MgMn2GeO6 (R3)

This crystal was derived from MgMn2SnO6 (R3) by replacing Sn by Ge.

Method
r2SCAN: meta-GGA DFT (VASP), gave the structure
PBEsol: plane-wave DFT (VASP), relaxed for itself
MACE-MPA-0: machine-learned potential, relaxed for itself

Computing times, on virtual CPUs of a shared Intel Xeon server
Method | k-points | One run
r2SCAN (VASP) | 8×8×8 | 3.1 min on 16 CPUs
PBEsol (VASP) | 8×8×8 | 3.2 min on 6 CPUs
MACE-MPA-0 | n/a | under 1 s on 1 CPU
One run is the wall time to compute the 10-atom cell from scratch, at fixed geometry with those k-points, plus any analysis of its bands, orbitals and charges, which differs between methods.

The formation energy's elemental references include antiferromagnetic fcc Mn. Bulk MgMn2GeO6 was computed with parallel spins. At its relaxed geometry under PBEsol, one antiparallel start ends about 85 meV per magnetic atom lower, so the moment, gap and stability given are not the ground state's.

Properties
Property | Method and value
Band gap (eV) | r2SCAN gives 0.60, PBEsol gives 0.09
Formation energy (eV/atom) | r2SCAN gives −2.228, PBEsol gives −1.948
Spin moment per atom (μB) | r2SCAN gives 0.80, PBEsol gives 0.80
Volume per atom (Å³) | r2SCAN gives 9.99, PBEsol gives 9.94, MACE-MPA-0 gives 10.49
Bulk modulus (GPa) | MACE-MPA-0 gives 161
Harmonic-mean electron mass (m_e) | r2SCAN gives 1.469

In r2SCAN the valence edge is mainly Mn d and O p; the conduction edge is mainly Mn d and O p. PBEsol+DMFT in the program w2dynamics has no result, as it moved more charge than its fixed density allows.

Stability
At 0 K, MACE-MPA-0 finds no imaginary vibration in a supercell of 80 atoms.

Structure
The crystal is trigonal, R3 (No. 146, hexagonal axes), with a = 4.993 Å, c = 13.888 Å. Its sites are O 9b (0.0323, 0.3194, 0.1148), 9b (0.3122, 0.3533, 0.2695); Mg 3a (0, 0, 0.9998); Mn 3a (0, 0, 0.2022), 3a (0, 0, 0.7183); Ge 3a (0, 0, 0.5153).